Relaxed structures: Ti2Ni2AlSb

One point defect at a time was put into Ti2Ni2AlSb: Al vacancy; Ni-on-Ti antisite (site 2 of 2); Ni vacancy (next to 3 Al, 1 Sb and 4 Ti). The perfect cell has 24 atoms. Its lattice was held, and the atoms relaxed.

A neutral Al vacancy in Ti2Ni2AlSb (R3m), 24-atom cell, spin-polarized, relaxed in PBEsol (VASP):
{"group": "R3m", "cell": {"a": 8.133, "c": 20.054}, "sites": [["Al", "9b", 0.0017, 0.5009, 0.7493], ["Ni", "3a", 0, 0, 0.124], ["Ni", "3a", 0, 0, 0.6246], ["Ni", "9b", 0.0065, 0.5032, 0.1237], ["Ni", "9b", 0.1669, 0.3338, 0.9608], ["Sb", "3a", 0, 0, 0.2506], ["Sb", "9b", 0.168, 0.3361, 0.5833], ["Ti", "3a", 0, 0, 0.0052], ["Ti", "3a", 0, 0, 0.4947], ["Ti", "9b", 0.0011, 0.5005, 0.4941], ["Ti", "9b", 0.1698, 0.3396, 0.3391]]}

A neutral Ni-on-Ti antisite (site 2 of 2) in Ti2Ni2AlSb (R3m), 24-atom cell, spin-polarized, relaxed in PBEsol (VASP):
{"group": "R3m", "cell": {"a": 8.133, "c": 20.054}, "sites": [["Al", "3a", 0, 0, 0.2503], ["Al", "9b", 0.1695, 0.3389, 0.5848], ["Ni", "3a", 0, 0, 0.1314], ["Ni", "3a", 0, 0, 0.6244], ["Ni", "3a", 0, 0, 0.9782], ["Ni", "9b", 0.0015, 0.5007, 0.1284], ["Ni", "9b", 0.1687, 0.3375, 0.9567], ["Sb", "3a", 0, 0, 0.7507], ["Sb", "9b", 0.0058, 0.5029, 0.749], ["Ti", "3a", 0, 0, 0.5062], ["Ti", "9b", 0.0017, 0.5009, 0.9967], ["Ti", "9b", 0.167, 0.334, 0.8373]]}

A neutral Ni vacancy (next to 3 Al, 1 Sb and 4 Ti) in Ti2Ni2AlSb (R3m), 24-atom cell, relaxed in PBEsol (VASP):
{"group": "R3m", "cell": {"a": 8.133, "c": 20.054}, "sites": [["Al", "3a", 0, 0, 0.7515], ["Al", "9b", 0.1707, 0.3415, 0.0826], ["Ni", "3a", 0, 0, 0.6272], ["Ni", "9b", 0.0003, 0.5001, 0.6278], ["Ni", "9b", 0.1676, 0.3352, 0.4568], ["Sb", "3a", 0, 0, 0.2479], ["Sb", "9b", 0.1691, 0.3383, 0.5826], ["Ti", "3a", 0, 0, 0.0132], ["Ti", "3a", 0, 0, 0.4975], ["Ti", "9b", 0.1681, 0.3362, 0.3377], ["Ti", "9b", 0.1737, 0.3474, 0.8258]]}
